Relaxed structures: Li7Sn2

In Li7Sn2, every Sn atom was replaced by Ge or Pb. Each began in the structure of Li7Sn2, and the atoms and the lattice relaxed within its symmetry.

Li7Sn2 (Cmmm), relaxed in PBE (our DFT code):
{"group": "Cmmm", "cell": {"a": 9.841, "b": 13.803, "c": 4.703}, "sites": [["Li", "2a", 0, 0, 0], ["Li", "2c", 0, 0.5, 0.5], ["Li", "4g", 0.1558, 0.5, 0], ["Li", "4j", 0, 0.1729, 0.5], ["Li", "8p", 0.1846, 0.1573, 0], ["Li", "8q", 0.1588, 0.3388, 0.5], ["Sn", "4h", 0.1643, 0, 0.5], ["Sn", "4i", 0, 0.3182, 0]]}

Li7Sn2 (Cmmm), relaxed in AM05 (VASP):
{"group": "Cmmm", "cell": {"a": 9.8, "b": 13.795, "c": 4.698}, "sites": [["Li", "2a", 0, 0, 0], ["Li", "2c", 0, 0.5, 0.5], ["Li", "4g", 0.1568, 0.5, 0], ["Li", "4j", 0, 0.1736, 0.5], ["Li", "8p", 0.1836, 0.1576, 0], ["Li", "8q", 0.1603, 0.3386, 0.5], ["Sn", "4h", 0.1624, 0, 0.5], ["Sn", "4i", 0, 0.3191, 0]]}

Li7Sn2 (Cmmm), relaxed in r2SCAN+SOC (our DFT code):
{"group": "Cmmm", "cell": {"a": 9.791, "b": 13.804, "c": 4.715}, "sites": [["Li", "2a", 0, 0, 0], ["Li", "2c", 0, 0.5, 0.5], ["Li", "4g", 0.1567, 0.5, 0], ["Li", "4j", 0, 0.1736, 0.5], ["Li", "8p", 0.1858, 0.1575, 0], ["Li", "8q", 0.1575, 0.3397, 0.5], ["Sn", "4h", 0.1619, 0, 0.5], ["Sn", "4i", 0, 0.318, 0]]}

Li7Sn2 (Cmmm), relaxed in rev-vdW-DF2 (CP2K):
{"group": "Cmmm", "cell": {"a": 9.971, "b": 13.897, "c": 4.734}, "sites": [["Li", "2a", 0, 0, 0], ["Li", "2c", 0, 0.5, 0.5], ["Li", "4g", 0.1549, 0.5, 0], ["Li", "4j", 0, 0.1708, 0.5], ["Li", "8p", 0.1836, 0.1578, 0], ["Li", "8q", 0.1588, 0.3379, 0.5], ["Sn", "4h", 0.168, 0, 0.5], ["Sn", "4i", 0, 0.3178, 0]]}

Li7Ge2 (Cmmm), relaxed in PBE (our DFT code):
{"group": "Cmmm", "cell": {"a": 9.212, "b": 13.203, "c": 4.485}, "sites": [["Ge", "4h", 0.1561, 0, 0.5], ["Ge", "4i", 0, 0.3202, 0], ["Li", "2a", 0, 0, 0], ["Li", "2c", 0, 0.5, 0.5], ["Li", "4g", 0.1606, 0.5, 0], ["Li", "4j", 0, 0.1716, 0.5], ["Li", "8p", 0.182, 0.1605, 0], ["Li", "8q", 0.1579, 0.3414, 0.5]]}

Li7Ge2 (Cmmm), relaxed in AM05 (VASP):
{"group": "Cmmm", "cell": {"a": 9.188, "b": 13.19, "c": 4.481}, "sites": [["Ge", "4h", 0.154, 0, 0.5], ["Ge", "4i", 0, 0.321, 0], ["Li", "2a", 0, 0, 0], ["Li", "2c", 0, 0.5, 0.5], ["Li", "4g", 0.1613, 0.5, 0], ["Li", "4j", 0, 0.1725, 0.5], ["Li", "8p", 0.1812, 0.1606, 0], ["Li", "8q", 0.1591, 0.3415, 0.5]]}

Li7Ge2 (Cmmm), relaxed in rev-vdW-DF2 (CP2K):
{"group": "Cmmm", "cell": {"a": 9.401, "b": 13.328, "c": 4.526}, "sites": [["Ge", "4h", 0.1612, 0, 0.5], ["Ge", "4i", 0, 0.3199, 0], ["Li", "2a", 0, 0, 0], ["Li", "2c", 0, 0.5, 0.5], ["Li", "4g", 0.1594, 0.5, 0], ["Li", "4j", 0, 0.1693, 0.5], ["Li", "8p", 0.1806, 0.1603, 0], ["Li", "8q", 0.1579, 0.3401, 0.5]]}

Li7Pb2 (Cmmm), relaxed in AM05 (VASP):
{"group": "Cmmm", "cell": {"a": 10.069, "b": 13.992, "c": 4.766}, "sites": [["Li", "2a", 0, 0, 0], ["Li", "2c", 0, 0.5, 0.5], ["Li", "4g", 0.1539, 0.5, 0], ["Li", "4j", 0, 0.17, 0.5], ["Li", "8p", 0.1832, 0.1573, 0], ["Li", "8q", 0.1595, 0.3365, 0.5], ["Pb", "4h", 0.1697, 0, 0.5], ["Pb", "4i", 0, 0.3185, 0]]}

Li7Pb2 (Cmmm), relaxed in r2SCAN+SOC (our DFT code):
{"group": "Cmmm", "cell": {"a": 10.203, "b": 13.731, "c": 4.72}, "sites": [["Li", "2a", 0, 0, 0], ["Li", "2c", 0, 0.5, 0.5], ["Li", "4g", 0.1481, 0.5, 0], ["Li", "4j", 0, 0.1637, 0.5], ["Li", "8p", 0.1872, 0.1545, 0], ["Li", "8q", 0.1528, 0.3357, 0.5], ["Pb", "4h", 0.1803, 0, 0.5], ["Pb", "4i", 0, 0.3131, 0]]}

Li7Pb2 (Cmmm), relaxed in rev-vdW-DF2 (CP2K):
{"group": "Cmmm", "cell": {"a": 10.282, "b": 14.088, "c": 4.811}, "sites": [["Li", "2a", 0, 0, 0], ["Li", "2c", 0, 0.5, 0.5], ["Li", "4g", 0.1512, 0.5, 0], ["Li", "4j", 0, 0.1675, 0.5], ["Li", "8p", 0.1836, 0.1568, 0], ["Li", "8q", 0.1582, 0.3353, 0.5], ["Pb", "4h", 0.175, 0, 0.5], ["Pb", "4i", 0, 0.3167, 0]]}

Li7Ge2 (Cmmm), held on the lattice of Li7Sn2, relaxed in PBE (our DFT code):
{"group": "Cmmm", "cell": {"a": 9.841, "b": 13.803, "c": 4.703}, "sites": [["Ge", "4h", 0.1554, 0, 0.5], ["Ge", "4i", 0, 0.3216, 0], ["Li", "2a", 0, 0, 0], ["Li", "2c", 0, 0.5, 0.5], ["Li", "4g", 0.1612, 0.5, 0], ["Li", "4j", 0, 0.1672, 0.5], ["Li", "8p", 0.1789, 0.1617, 0], ["Li", "8q", 0.1539, 0.3421, 0.5]]}

Li7Ge2 (Cmmm), held on the lattice of Li7Sn2, relaxed in AM05 (VASP):
{"group": "Cmmm", "cell": {"a": 9.799, "b": 13.796, "c": 4.698}, "sites": [["Ge", "4h", 0.1507, 0, 0.5], ["Ge", "4i", 0, 0.3229, 0], ["Li", "2a", 0, 0, 0], ["Li", "2c", 0, 0.5, 0.5], ["Li", "4g", 0.1625, 0.5, 0], ["Li", "4j", 0, 0.1691, 0.5], ["Li", "8p", 0.1778, 0.1622, 0], ["Li", "8q", 0.156, 0.3424, 0.5]]}

Li7Ge2 (Cmmm), held on the lattice of Li7Sn2, relaxed in rev-vdW-DF2 (CP2K):
{"group": "Cmmm", "cell": {"a": 9.969, "b": 13.9, "c": 4.734}, "sites": [["Ge", "4h", 0.1677, 0, 0.5], ["Ge", "4i", 0, 0.3191, 0], ["Li", "2a", 0, 0, 0], ["Li", "2c", 0, 0.5, 0.5], ["Li", "4g", 0.1578, 0.5, 0], ["Li", "4j", 0, 0.1629, 0.5], ["Li", "8p", 0.18, 0.1604, 0], ["Li", "8q", 0.1533, 0.3401, 0.5]]}
